Orthorhombic Co4HfZrSi4 from first principles

This crystal was modelled from Co2HfSi2 (I4/mmm) by replacing 50% of the Hf by Zr in an ordered pattern.

Our DFT code relaxed the cell in PBEsol, with our DFT code's soft PAW datasets, plane waves to 420 eV, Gaussian smearing of 0.1 eV. That geometry also served for r2SCAN (VASP). A copy was also relaxed with the machine-learned potential SevenNet-0 and PBE (VASP).

Computing times, on virtual CPUs of a shared Intel Xeon (Granite Rapids) server
Method | k-points | One run
PBEsol (our DFT code) | 7×6×7 | 1.7 min on 1 CPU
PBE (VASP) | 7×6×7 | not given
r2SCAN (VASP) | 7×6×7 | not given
SevenNet-0 | n/a | under 1 s on 1 CPU
One run is the wall time to compute the 10-atom cell from scratch, at fixed geometry with those k-points, plus any analysis of its bands, orbitals and charges, which differs between methods.

The density of states is a broadened average over interpolated bands, and can be 20% or more from the value at the Fermi level itself. The properties listed below are for a state with no moment on Co.

data_Co4HfZrSi4
_symmetry_space_group_name_H-M 'Cmmm'
_symmetry_Int_Tables_number 65
_cell_length_a 5.228
_cell_length_b 9.558
_cell_length_c 5.227
_cell_angle_alpha 90
_cell_angle_beta 90
_cell_angle_gamma 90
loop_
_atom_site_label
_atom_site_fract_x
_atom_site_fract_y
_atom_site_fract_z
Si1 0 0.3779 0
Si2 0 0.1217 0.5
Co1 0.25 0.25 0.2504
Zr1 0 0 0
Hf1 0 0.5 0.5

At 0 K, PBEsol finds no imaginary vibration at the zone centre.

Property | PBEsol | SevenNet-0 | r2SCAN | PBE
Formation energy (eV/atom) | −0.862 | −0.813 | n/a | −0.786
Volume per atom (Å³) | 13.06 | 13.49 | n/a | 13.44
Bulk modulus (GPa) | 203 | 174 | n/a | n/a
Density of states within 0.4 eV of E_F (states/eV per atom) | 0.55 | n/a | 0.47 | 0.58
Shear modulus (GPa) | 118 | 56 | n/a | n/a
Debye temperature from elasticity (K) | 543 | 380 | n/a | n/a

It has no band gap in PBEsol.